Ga2Sb2SeTe5 (Cm)

This crystal was modelled from In2Sb2SeTe5 (Cm; itself made from Sb2Te3 by substitution) by replacing In by Ga.

The geometry is from PBE+D3(BJ) (VASP, 450 eV cutoff) under symmetry constraints.

Computing times, on virtual CPUs of a shared server
Method | k-points | One run
PBE+D3(BJ) (VASP) | 8×5×8 | 2 min on 6 CPUs
r2SCAN+rVV10 (VASP) | 8×5×8 | 8.4 min on 6 CPUs
One run is the wall time to compute the 10-atom cell from scratch, at fixed geometry with those k-points, plus any analysis of its bands, orbitals and charges, which differs between methods.

The density of states is a broadened average over interpolated bands, and can be 20% or more from the value at the Fermi level itself.

The crystal is monoclinic, Cm (No. 8), with a = 19.269 Å, b = 4.089 Å, c = 7.141 Å, β = 97.1°. Its sites are Se 2a (0.6775, 0, 0.907); Ga 2a (0.4062, 0, 0.795), 2a (0.6023, 0, 0.183); Sb 2a (0.1012, 0, 0.708), 2a (0.8959, 0, 0.303); Te 2a (0.8204, 0, 0.632), 2a (0.0021, 0, 0.010), 2a (0.3130, 0, 0.082), 2a (0.1805, 0, 0.374), 2a (0.5008, 0, 0.506).

Method | Formation energy (eV/atom) | Volume per atom (Å³) | Density of states at E_F (states/eV per atom)
PBE+D3(BJ) | −0.159 | 27.91 | 0.36

It has no band gap in PBE+D3(BJ), and the states at the Fermi level are mainly Te p.